Relaxed structures: GaSb

A uniaxial stress strained GaSb along [11-20]. Positive strain is tensile. The atoms and the rest of the lattice relaxed, so that the only stress is the imposed one.

GaSb (P63mc), relaxed in PW91 (SIESTA):
{"group": "P6_3mc", "cell": {"a": 4.395, "c": 7.243}, "sites": [["Ga", "2b", "1/3", "2/3", 0], ["Sb", "2b", "1/3", "2/3", 0.626]]}

GaSb (P63mc), -0.5% uniaxial strain along [11-20], relaxed in PBEsol (VASP):
{"group": "Cmc2_1", "cell": {"a": 4.285, "b": 7.473, "c": 7.104}, "sites": [["Ga", "4a", 0, 0.3335, 0.5002], ["Sb", "4a", 0, 0.334, 0.8738]]}

GaSb (P63mc), -0.5% uniaxial strain along [11-20], relaxed in PW91 (SIESTA):
{"group": "Cmc2_1", "cell": {"a": 4.373, "b": 7.627, "c": 7.246}, "sites": [["Ga", "4a", 0, 0.3336, 0.5001], ["Sb", "4a", 0, 0.3339, 0.8739]]}

GaSb (P63mc), -1% uniaxial strain along [11-20], relaxed in PBEsol (VASP):
{"group": "Cmc2_1", "cell": {"a": 4.264, "b": 7.485, "c": 7.11}, "sites": [["Ga", "4a", 0, 0.3336, 0.5004], ["Sb", "4a", 0, 0.3346, 0.8736]]}

GaSb (P63mc), -1% uniaxial strain along [11-20], relaxed in PW91 (SIESTA):
{"group": "Cmc2_1", "cell": {"a": 4.351, "b": 7.639, "c": 7.251}, "sites": [["Ga", "4a", 0, 0.3337, 0.5003], ["Sb", "4a", 0, 0.3345, 0.8737]]}

GaSb (P63mc), -1.5% uniaxial strain along [11-20], relaxed in PBEsol (VASP):
{"group": "Cmc2_1", "cell": {"a": 4.242, "b": 7.499, "c": 7.117}, "sites": [["Ga", "4a", 0, 0.3337, 0.5006], ["Sb", "4a", 0, 0.3353, 0.8734]]}

GaSb (P63mc), -1.5% uniaxial strain along [11-20], relaxed in LDA (GPAW):
{"group": "Cmc2_1", "cell": {"a": 4.195, "b": 7.412, "c": 7.035}, "sites": [["Ga", "4a", 0, 0.3334, 0.5006], ["Sb", "4a", 0, 0.3354, 0.8734]]}

GaSb (P63mc), -1.5% uniaxial strain along [11-20], relaxed in PW91 (SIESTA):
{"group": "Cmc2_1", "cell": {"a": 4.329, "b": 7.65, "c": 7.256}, "sites": [["Ga", "4a", 0, 0.3337, 0.5005], ["Sb", "4a", 0, 0.3352, 0.8735]]}

GaSb (P63mc), -1.5% uniaxial strain along [11-20], other dimensions held, relaxed in PBEsol (VASP):
{"group": "Cmc2_1", "cell": {"a": 4.242, "b": 7.46, "c": 7.099}, "sites": [["Ga", "4a", 0, 0.3333, 0.5006], ["Sb", "4a", 0, 0.335, 0.8734]]}

GaSb (P63mc), -1.5% uniaxial strain along [11-20], other dimensions held, relaxed in r2SCAN (GPAW):
{"group": "Cmc2_1", "cell": {"a": 4.249, "b": 7.472, "c": 7.115}, "sites": [["Ga", "4a", 0, 0.3334, 0.5006], ["Sb", "4a", 0, 0.3352, 0.8734]]}

GaSb (P63mc), -1.5% uniaxial strain along [11-20], other dimensions held, relaxed in PW91 (SIESTA):
{"group": "Cmc2_1", "cell": {"a": 4.329, "b": 7.612, "c": 7.243}, "sites": [["Ga", "4a", 0, 0.334, 0.5006], ["Sb", "4a", 0, 0.3345, 0.8734]]}
